Relaxed structures: BaMnGa3

In BaMnGa3, one Ga atom in 18 was replaced by Al, Zn or Ge. All runs used one cell of 30 atoms, in which the atoms and the lattice relaxed.

BaMnGa3 (P4/mmm), spin-polarized, relaxed in r2SCAN (doubtful: the k-mesh, or the interpolation on it, may be too coarse):
{"group": "P4/mmm", "cell": {"a": 4.831, "c": 4.82}, "sites": [["Ba", "1a", 0, 0, 0], ["Ga", "1c", 0.5, 0.5, 0], ["Ga", "2e", 0, 0.5, 0.5], ["Mn", "1d", 0.5, 0.5, 0.5]]}

BaMnGa3 (P4/mmm), spin-polarized, relaxed in PBEsol (doubtful: the k-mesh, or the interpolation on it, may be too coarse):
{"group": "P4/mmm", "cell": {"a": 4.701, "c": 4.705}, "sites": [["Ba", "1a", 0, 0, 0], ["Ga", "1c", 0.5, 0.5, 0], ["Ga", "2e", 0, 0.5, 0.5], ["Mn", "1d", 0.5, 0.5, 0.5]]}

BaMnGa3 (P4/mmm), spin-polarized, relaxed in r2SCAN+rVV10 (doubtful: the k-mesh, or the interpolation on it, may be too coarse):
{"group": "P4/mmm", "cell": {"a": 4.804, "c": 4.794}, "sites": [["Ba", "1a", 0, 0, 0], ["Ga", "1c", 0.5, 0.5, 0], ["Ga", "2e", 0, 0.5, 0.5], ["Mn", "1d", 0.5, 0.5, 0.5]]}

BaMnGa3 (P4/mmm), spin-polarized, relaxed in HSE06 (doubtful: the k-mesh, or the interpolation on it, may be too coarse):
{"group": "P4/mmm", "cell": {"a": 4.897, "c": 4.905}, "sites": [["Ba", "1a", 0, 0, 0], ["Ga", "1c", 0.5, 0.5, 0], ["Ga", "2e", 0, 0.5, 0.5], ["Mn", "1d", 0.5, 0.5, 0.5]]}

BaMnGa3 (P4/mmm), spin-polarized, relaxed in PBE0 (doubtful: the k-mesh, or the interpolation on it, may be too coarse):
{"group": "P4/mmm", "cell": {"a": 4.885, "c": 4.893}, "sites": [["Ba", "1a", 0, 0, 0], ["Ga", "1c", 0.5, 0.5, 0], ["Ga", "2e", 0, 0.5, 0.5], ["Mn", "1d", 0.5, 0.5, 0.5]]}

Al substituting for Ga in BaMnGa3 (P4/mmm), 1 in 18, spin-polarized, relaxed in r2SCAN (doubtful: the k-mesh, or the interpolation on it, may be too coarse):
{"group": "I4/mmm", "cell": {"a": 6.835, "c": 28.918}, "sites": [["Al", "2a", 0, 0, 0], ["Ba", "4c", 0, 0.5, 0], ["Ba", "8g", 0, 0.5, 0.1664], ["Ga", "2b", 0, 0, 0.5], ["Ga", "4e", 0, 0, 0.167], ["Ga", "4e", 0, 0, 0.3334], ["Ga", "8f", 0.25, 0.25, 0.25], ["Ga", "16m", 0.2495, 0.2495, 0.0828], ["Mn", "4e", 0, 0, 0.0839], ["Mn", "4e", 0, 0, 0.2502], ["Mn", "4e", 0, 0, 0.4168]]}

Al substituting for Ga in BaMnGa3 (P4/mmm), 1 in 18, spin-polarized, relaxed in PBEsol (doubtful: the k-mesh, or the interpolation on it, may be too coarse):
{"group": "I4/mmm", "cell": {"a": 6.652, "c": 28.217}, "sites": [["Al", "2a", 0, 0, 0], ["Ba", "4c", 0, 0.5, 0], ["Ba", "8g", 0, 0.5, 0.1663], ["Ga", "2b", 0, 0, 0.5], ["Ga", "4e", 0, 0, 0.1668], ["Ga", "4e", 0, 0, 0.3335], ["Ga", "8f", 0.25, 0.25, 0.25], ["Ga", "16m", 0.2497, 0.2497, 0.0827], ["Mn", "4e", 0, 0, 0.0838], ["Mn", "4e", 0, 0, 0.2501], ["Mn", "4e", 0, 0, 0.4167]]}

Al substituting for Ga in BaMnGa3 (P4/mmm), 1 in 18, spin-polarized, relaxed in PBE0 (doubtful: the k-mesh, or the interpolation on it, may be too coarse):
{"group": "I4/mmm", "cell": {"a": 6.908, "c": 29.34}, "sites": [["Al", "2a", 0, 0, 0], ["Ba", "4c", 0, 0.5, 0], ["Ba", "8g", 0, 0.5, 0.1663], ["Ga", "2b", 0, 0, 0.5], ["Ga", "4e", 0, 0, 0.1669], ["Ga", "4e", 0, 0, 0.3334], ["Ga", "8f", 0.25, 0.25, 0.25], ["Ga", "16m", 0.2495, 0.2495, 0.0827], ["Mn", "4e", 0, 0, 0.0839], ["Mn", "4e", 0, 0, 0.2501], ["Mn", "4e", 0, 0, 0.4168]]}

Zn substituting for Ga in BaMnGa3 (P4/mmm), 1 in 18, spin-polarized, relaxed in r2SCAN (doubtful: the k-mesh, or the interpolation on it, may be too coarse):
{"group": "I4/mmm", "cell": {"a": 6.827, "c": 29.015}, "sites": [["Ba", "4c", 0, 0.5, 0], ["Ba", "8g", 0, 0.5, 0.1666], ["Ga", "2b", 0, 0, 0.5], ["Ga", "4e", 0, 0, 0.1684], ["Ga", "4e", 0, 0, 0.3344], ["Ga", "8f", 0.25, 0.25, 0.25], ["Ga", "16m", 0.2498, 0.2498, 0.0835], ["Mn", "4e", 0, 0, 0.0859], ["Mn", "4e", 0, 0, 0.2513], ["Mn", "4e", 0, 0, 0.4172], ["Zn", "2a", 0, 0, 0]]}

Zn substituting for Ga in BaMnGa3 (P4/mmm), 1 in 18, spin-polarized, relaxed in PBEsol (doubtful: the k-mesh, or the interpolation on it, may be too coarse):
{"group": "I4/mmm", "cell": {"a": 6.646, "c": 28.374}, "sites": [["Ba", "4c", 0, 0.5, 0], ["Ba", "8g", 0, 0.5, 0.1664], ["Ga", "2b", 0, 0, 0.5], ["Ga", "4e", 0, 0, 0.1686], ["Ga", "4e", 0, 0, 0.3346], ["Ga", "8f", 0.25, 0.25, 0.25], ["Ga", "16m", 0.2493, 0.2493, 0.0831], ["Mn", "4e", 0, 0, 0.0864], ["Mn", "4e", 0, 0, 0.2518], ["Mn", "4e", 0, 0, 0.4174], ["Zn", "2a", 0, 0, 0]]}

Ge substituting for Ga in BaMnGa3 (P4/mmm), 1 in 18, spin-polarized, relaxed in r2SCAN (doubtful: the k-mesh, or the interpolation on it, may be too coarse):
{"group": "I4/mmm", "cell": {"a": 6.82, "c": 28.828}, "sites": [["Ba", "4c", 0, 0.5, 0], ["Ba", "8g", 0, 0.5, 0.1672], ["Ga", "2b", 0, 0, 0.5], ["Ga", "4e", 0, 0, 0.1652], ["Ga", "4e", 0, 0, 0.3323], ["Ga", "8f", 0.25, 0.25, 0.25], ["Ga", "16m", 0.2492, 0.2492, 0.4158], ["Ge", "2a", 0, 0, 0], ["Mn", "4e", 0, 0, 0.0809], ["Mn", "4e", 0, 0, 0.2486], ["Mn", "4e", 0, 0, 0.4162]]}

Ge substituting for Ga in BaMnGa3 (P4/mmm), 1 in 18, spin-polarized, relaxed in PBEsol (doubtful: the k-mesh, or the interpolation on it, may be too coarse):
{"group": "I4/mmm", "cell": {"a": 6.651, "c": 28.158}, "sites": [["Ba", "4c", 0, 0.5, 0], ["Ba", "8g", 0, 0.5, 0.1671], ["Ga", "2b", 0, 0, 0.5], ["Ga", "4e", 0, 0, 0.1651], ["Ga", "4e", 0, 0, 0.3321], ["Ga", "8f", 0.25, 0.25, 0.25], ["Ga", "16m", 0.2493, 0.2493, 0.416], ["Ge", "2a", 0, 0, 0], ["Mn", "4e", 0, 0, 0.0805], ["Mn", "4e", 0, 0, 0.2484], ["Mn", "4e", 0, 0, 0.4161]]}

Ge substituting for Ga in BaMnGa3 (P4/mmm), 1 in 18, spin-polarized, relaxed in r2SCAN+rVV10 (doubtful: the k-mesh, or the interpolation on it, may be too coarse):
{"group": "I4/mmm", "cell": {"a": 6.782, "c": 28.674}, "sites": [["Ba", "4c", 0, 0.5, 0], ["Ba", "8g", 0, 0.5, 0.1672], ["Ga", "2b", 0, 0, 0.5], ["Ga", "4e", 0, 0, 0.1652], ["Ga", "4e", 0, 0, 0.3323], ["Ga", "8f", 0.25, 0.25, 0.25], ["Ga", "16m", 0.2492, 0.2492, 0.4158], ["Ge", "2a", 0, 0, 0], ["Mn", "4e", 0, 0, 0.0809], ["Mn", "4e", 0, 0, 0.2486], ["Mn", "4e", 0, 0, 0.4162]]}
